Computed properties of TaRu2 (P63/mmc)

This crystal was built from TaRh2 (P-3m1) by replacing Rh by Ru.

Method
Our DFT code relaxed the cell in r2SCAN, with our DFT code's soft PAW datasets, plane waves to 500 eV, Gaussian smearing of 0.1 eV. A copy was also relaxed with the hybrid HSE06 (our DFT code), PBEsol (our DFT code) and the hybrid HISS+SOC (our DFT code).

Computing times, on virtual CPUs of a shared AMD EPYC server
Method | k-points | One run
r2SCAN (our DFT code) | 10×10×7 | 34 s on 1 CPU
r2SCAN (VASP) | 10×10×7 | not given
PBEsol (our DFT code) | 10×10×7 | 25 s on 1 CPU
r2SCAN+SOC (our DFT code) | 10×10×7 | 66 s on 1 CPU
HSE06 (our DFT code) | 8×8×6 | 28 s on 4 CPUs
HISS+SOC (our DFT code) | 8×8×6 | 84 s on 16 CPUs
PBEsol+DMFT (w2dynamics) | 14×14×10 | not given
One run is the wall time to compute the 6-atom cell from scratch, at fixed geometry with those k-points, plus any analysis of its bands, orbitals and charges, which differs between methods. DMFT's k-points and times are for primitive cells, which can have fewer atoms, and one run covers its bands and all the iterations of its loop.

A machine-learned potential finds that this structure, once disturbed, distorts and gains at least 103 meV per atom. HSE06 tends to make a metal's bands too wide and its moments too large, so a GGA is often nearer to measurement. HISS+SOC tends to make a metal's bands too wide and its moments too large, so a GGA is often nearer to measurement. HISS is a doubly range-separated hybrid on PBE, with exact exchange only at middle range. The density of states is a broadened average over interpolated bands, and can be 20% or more from the value at the Fermi level itself.

Properties
Property | Method and value
Formation energy (eV/atom) | r2SCAN gives −0.201, HSE06 gives −0.305, PBEsol gives −0.154
Volume per atom (Å³) | r2SCAN gives 14.98, HSE06 gives 14.80, PBEsol gives 14.78, HISS+SOC gives 14.67
Bulk modulus (GPa) | HSE06 gives 289, PBEsol gives 283
Density of states at E_F (states/eV per atom) | r2SCAN gives 0.87, HSE06 gives 0.57, PBEsol gives 0.93, HISS+SOC gives 0.54
Shear modulus (GPa) | HSE06 gives 57, PBEsol gives 71
Debye temperature from elasticity (K) | HSE06 gives 274, PBEsol gives 305

It has no band gap in r2SCAN, and the states at the Fermi level are mainly Ru d. It has none in HSE06 or HISS+SOC either. Dynamical mean-field theory (PBEsol+DMFT in w2dynamics; U = 4.7 eV and J = 0.62 eV on Ru d) describes the paramagnet at 600 K. Such results depend on U and J. The paramagnet is a Fermi liquid. It has a mass enhancement of 1.1 and no large unscreened d moment.

Stability
At 0 K, PBEsol finds it unstable, with imaginary vibration at the zone centre (down to 45i cm⁻¹).

Structure
The crystal is hexagonal (P63/mmc). Its primitive cell in extended XYZ format, in Å:
6
Lattice="4.3785 0 0 -2.1893 3.7919 0 0 0 5.4123" pbc="T T T"
Ru 0 0 0
Ru 0 0 2.706
Ru 0 2.528 4.059
Ru 2.189 1.264 1.353
Ta 0 2.528 1.353
Ta 2.189 1.264 4.059